Relaxed structures: Mn2Pt9Sn

In Mn2Pt9Sn, one Mn atom in 4 was replaced by Ti or V. All runs used one cell of 24 atoms, in which the atoms and the lattice relaxed.

Mn2Pt9Sn (P4/mmm), spin-polarized, relaxed in r2SCAN:
{"group": "P4/mmm", "cell": {"a": 3.955, "c": 11.83}, "sites": [["Mn", "2g", 0, 0, 0.3378], ["Pt", "1c", 0.5, 0.5, 0], ["Pt", "2e", 0, 0.5, 0.5], ["Pt", "2h", 0.5, 0.5, 0.3363], ["Pt", "4i", 0, 0.5, 0.1739], ["Sn", "1a", 0, 0, 0]]}

Mn2Pt9Sn (P4/mmm), spin-polarized, relaxed in PBEsol:
{"group": "P4/mmm", "cell": {"a": 3.922, "c": 11.731}, "sites": [["Mn", "2g", 0, 0, 0.3382], ["Pt", "1c", 0.5, 0.5, 0], ["Pt", "2e", 0, 0.5, 0.5], ["Pt", "2h", 0.5, 0.5, 0.3373], ["Pt", "4i", 0, 0.5, 0.1757], ["Sn", "1a", 0, 0, 0]]}

Mn2Pt9Sn (P4/mmm), spin-polarized, relaxed in r2SCAN+rVV10:
{"group": "P4/mmm", "cell": {"a": 3.94, "c": 11.779}, "sites": [["Mn", "2g", 0, 0, 0.3377], ["Pt", "1c", 0.5, 0.5, 0], ["Pt", "2e", 0, 0.5, 0.5], ["Pt", "2h", 0.5, 0.5, 0.3363], ["Pt", "4i", 0, 0.5, 0.1738], ["Sn", "1a", 0, 0, 0]]}

Ti substituting for Mn in Mn2Pt9Sn (P4/mmm), 1 in 4, spin-polarized, relaxed in r2SCAN:
{"group": "I4mm", "cell": {"a": 5.592, "c": 23.7}, "sites": [["Mn", "2a", 0, 0, 0.3314], ["Mn", "2a", 0, 0, 0.669], ["Mn", "2a", 0, 0, 0.8315], ["Pt", "4b", 0, 0.5, 0.001], ["Pt", "4b", 0, 0.5, 0.1682], ["Pt", "4b", 0, 0.5, 0.3316], ["Pt", "8c", 0.2486, 0.2486, 0.2493], ["Pt", "8c", 0.2487, 0.2487, 0.0877], ["Pt", "8c", 0.2494, 0.2494, 0.913], ["Sn", "2a", 0, 0, 0.4977], ["Sn", "2a", 0, 0, 0.9994], ["Ti", "2a", 0, 0, 0.1691]]}

Ti substituting for Mn in Mn2Pt9Sn (P4/mmm), 1 in 4, spin-polarized, relaxed in PBEsol:
{"group": "I4mm", "cell": {"a": 5.549, "c": 23.549}, "sites": [["Mn", "2a", 0, 0, 0.3311], ["Mn", "2a", 0, 0, 0.6692], ["Mn", "2a", 0, 0, 0.8315], ["Pt", "4b", 0, 0.5, 0.0007], ["Pt", "4b", 0, 0.5, 0.1687], ["Pt", "4b", 0, 0.5, 0.3313], ["Pt", "8c", 0.2494, 0.2494, 0.2496], ["Pt", "8c", 0.2494, 0.2494, 0.0882], ["Pt", "8c", 0.2496, 0.2496, 0.9122], ["Sn", "2a", 0, 0, 0.4978], ["Sn", "2a", 0, 0, 0.9995], ["Ti", "2a", 0, 0, 0.1692]]}

Ti substituting for Mn in Mn2Pt9Sn (P4/mmm), 1 in 4, spin-polarized, relaxed in r2SCAN+rVV10:
{"group": "I4mm", "cell": {"a": 5.571, "c": 23.604}, "sites": [["Mn", "2a", 0, 0, 0.3314], ["Mn", "2a", 0, 0, 0.669], ["Mn", "2a", 0, 0, 0.8315], ["Pt", "4b", 0, 0.5, 0.0009], ["Pt", "4b", 0, 0.5, 0.1682], ["Pt", "4b", 0, 0.5, 0.3316], ["Pt", "8c", 0.2488, 0.2488, 0.2494], ["Pt", "8c", 0.2488, 0.2488, 0.0876], ["Pt", "8c", 0.2495, 0.2495, 0.913], ["Sn", "2a", 0, 0, 0.4978], ["Sn", "2a", 0, 0, 0.9994], ["Ti", "2a", 0, 0, 0.1692]]}

V substituting for Mn in Mn2Pt9Sn (P4/mmm), 1 in 4, spin-polarized, relaxed in r2SCAN:
{"group": "I4mm", "cell": {"a": 5.583, "c": 23.679}, "sites": [["Mn", "2a", 0, 0, 0.3316], ["Mn", "2a", 0, 0, 0.6689], ["Mn", "2a", 0, 0, 0.8308], ["Pt", "4b", 0, 0.5, 0.0011], ["Pt", "4b", 0, 0.5, 0.1683], ["Pt", "4b", 0, 0.5, 0.3315], ["Pt", "8c", 0.2476, 0.2476, 0.249], ["Pt", "8c", 0.248, 0.248, 0.088], ["Pt", "8c", 0.2495, 0.2495, 0.913], ["Sn", "2a", 0, 0, 0.4983], ["Sn", "2a", 0, 0, 0.9992], ["V", "2a", 0, 0, 0.1694]]}

V substituting for Mn in Mn2Pt9Sn (P4/mmm), 1 in 4, spin-polarized, relaxed in PBEsol:
{"group": "I4mm", "cell": {"a": 5.541, "c": 23.516}, "sites": [["Mn", "2a", 0, 0, 0.3314], ["Mn", "2a", 0, 0, 0.6691], ["Mn", "2a", 0, 0, 0.8308], ["Pt", "4b", 0, 0.5, 0.0012], ["Pt", "4b", 0, 0.5, 0.1687], ["Pt", "4b", 0, 0.5, 0.3311], ["Pt", "8c", 0.2476, 0.2476, 0.2491], ["Pt", "8c", 0.2482, 0.2482, 0.0887], ["Pt", "8c", 0.2496, 0.2496, 0.9122], ["Sn", "2a", 0, 0, 0.4983], ["Sn", "2a", 0, 0, 0.9991], ["V", "2a", 0, 0, 0.1697]]}

V substituting for Mn in Mn2Pt9Sn (P4/mmm), 1 in 4, spin-polarized, relaxed in r2SCAN+rVV10:
{"group": "I4mm", "cell": {"a": 5.561, "c": 23.584}, "sites": [["Mn", "2a", 0, 0, 0.3316], ["Mn", "2a", 0, 0, 0.6689], ["Mn", "2a", 0, 0, 0.8309], ["Pt", "4b", 0, 0.5, 0.0011], ["Pt", "4b", 0, 0.5, 0.1683], ["Pt", "4b", 0, 0.5, 0.3315], ["Pt", "8c", 0.2477, 0.2477, 0.2491], ["Pt", "8c", 0.2481, 0.2481, 0.0879], ["Pt", "8c", 0.2495, 0.2495, 0.913], ["Sn", "2a", 0, 0, 0.4984], ["Sn", "2a", 0, 0, 0.9993], ["V", "2a", 0, 0, 0.1694]]}
